Tetragonal Ta8Al from first principles

The starting structure is a calculated one from the Alexandria database (agm003266742).

How was it computed?
The geometry is from r2SCAN (500 eV cutoff) under symmetry constraints. Values from the hybrid HSE06, PBEsol and the machine-learned potential PET-OMAD-S follow a separate relaxation.

Computing times, on virtual CPUs of a shared AMD EPYC server
Method | k-points | One run
r2SCAN | 9×9×9 | 87 s on 1 CPU
PBEsol | 9×9×9 | 44 s on 1 CPU
r2SCAN+SOC | 9×9×9 | 2.2 min on 2 CPUs
HSE06 | 9×9×9 | 44 s on 16 CPUs
PET-OMAD-S | n/a | under 1 s on 1 CPU
One run is the wall time to compute the 9-atom cell from scratch, at fixed geometry with those k-points, plus any analysis of its bands, orbitals and charges, which differs between methods.

HSE06 tends to make a metal's bands too wide and its moments too large, so a GGA is often nearer to measurement. The density of states is a broadened average over interpolated bands, and can be 20% or more from the value at the Fermi level itself.

Where are the atoms?
The crystal is tetragonal, I4/mmm (No. 139), with a = 9.680 Å, c = 3.426 Å. Its sites are Al 2a (0, 0, 0); Ta 8h (0.335, 0.335, 0), 8i (0, 0.331, 0).

What is known of its stability?
At 0 K, r2SCAN finds no imaginary vibration at the zone centre, though PBEsol finds almost no stiffness against one strain.

What does the calculation predict?
Formation energy (eV/atom): r2SCAN gives −0.049, HSE06 gives −0.075, PBEsol gives −0.028, PET-OMAD-S gives −0.026
Volume per atom (Å³): r2SCAN gives 17.84, HSE06 gives 17.89, PBEsol gives 17.47, PET-OMAD-S gives 17.47
Bulk modulus (GPa): PET-OMAD-S gives 177
Density of states at E_F (states/eV per atom): r2SCAN gives 0.95, HSE06 gives 0.72, PBEsol gives 1.05
Highest phonon at Γ (cm⁻¹): r2SCAN gives 310, PBEsol gives 300, PET-OMAD-S gives 311

It has no band gap in r2SCAN, and the states at the Fermi level are mainly Ta d. It has none in HSE06 either.